Relaxed structures: BiSb5Se3Te6

Sheets with different numbers of layers were taken from layered BiSb5Se3Te6, stacked as in the bulk. Each sheet stands free in vacuum, and its atoms and in-plane lattice relaxed.

BiSb5Se3Te6 (Cm), relaxed in PBE+D3(BJ) (VASP):
{"group": "Cm", "cell": {"a": 19.757, "b": 4.206, "c": 13.801, "beta": 128.2}, "sites": [["Bi", "2a", 0.1413, 0, 0.9651], ["Sb", "2a", 0.0247, 0.5, 0.3702], ["Sb", "2a", 0.1923, 0, 0.7008], ["Sb", "2a", 0.3093, 0.5, 0.2986], ["Sb", "2a", 0.3584, 0.5, 0.0352], ["Sb", "2a", 0.4744, 0, 0.6297], ["Se", "2a", 0.0005, 0, 0.5012], ["Se", "2a", 0.1676, 0.5, 0.8308], ["Se", "2a", 0.3347, 0, 0.1675], ["Te", "2a", 0.0481, 0, 0.2397], ["Te", "2a", 0.119, 0.5, 0.1031], ["Te", "2a", 0.2148, 0.5, 0.5692], ["Te", "2a", 0.2854, 0, 0.4283], ["Te", "2a", 0.3826, 0, 0.9047], ["Te", "2a", 0.447, 0.5, 0.7561]]}
